Crystal record: ZrNbC (R3m)

This crystal was derived from TiNbC (R3m; itself made from Ti2C by substitution) by replacing Ti by Zr.

The geometry is from r2SCAN (our DFT code, 500 eV cutoff) under symmetry constraints. Values from PBEsol (our DFT code) follow a separate relaxation.

Computing times, on virtual CPUs of a shared Intel Xeon (Granite Rapids) server
Method | k-points | One run
r2SCAN (our DFT code) | 15×15×15 | 2.1 min on 1 CPU
r2SCAN (VASP) | 15×15×15 | not given
PBEsol (our DFT code) | 15×15×15 | 83 s on 1 CPU
r2SCAN+SOC (our DFT code) | 15×15×15 | 5.7 min on 1 CPU
One run is the wall time to compute the 3-atom cell from scratch, at fixed geometry with those k-points, plus any analysis of its bands, orbitals and charges, which differs between methods.

The formation energy's elemental references include diamond-cubic C. The plasma energy is the unscreened one, from the bands' slopes on the Fermi surface, which was sampled on a fine grid of its own, and not on the k-mesh. It is not the plasmon's energy, which is shifted by transitions between bands. Among metals that have been measured, Drude fits to optical data mostly come within 10% of such values for simple and noble metals. They are up to about 40% lower for transition metals and their compounds, and lower still for strongly correlated ones. The mean over directions is a root mean square. The product ρλ of resistivity and mean free path follows from the Fermi surface alone, which was sampled on a fine grid of its own, and not on the k-mesh. It assumes one mean free path λ for all electrons, and gives neither ρ nor λ by itself. The smaller it is, the less resistivity a thin film's or wire's surfaces add. As a guide to real films it is rough: among metals that have been measured, fits to resistivity against thickness match it for some, and are larger for most, at times tenfold. The mean over directions is a harmonic one.

The crystal is trigonal (R3m). Its primitive cell in fractional coordinates:
a, b, c = 3.24, 3.24, 5.48 Å; α, β, γ = 90°, 107.19°, 120°
C 0.9905 0.4953 0.4858
Zr 0.4973 0.2487 0.746
Nb 0.5122 0.7561 0.2683

At 0 K, PBEsol finds an imaginary vibration in a supercell of 81 atoms, which may only come from too few k-points.

Formation energy (eV/atom): r2SCAN gives −0.627, PBEsol gives −0.572
Volume per atom (Å³): r2SCAN gives 15.61, PBEsol gives 15.19
Drude plasma energy (mean over directions), in eV: r2SCAN gives 4.55, PBEsol gives 4.51
Resistivity times mean free path, ρλ (mean over directions), in 10⁻¹⁶ Ω m²: r2SCAN gives 11.0, PBEsol gives 10.9

It has no band gap in r2SCAN, and the states at the Fermi level are mainly Nb d and Zr d.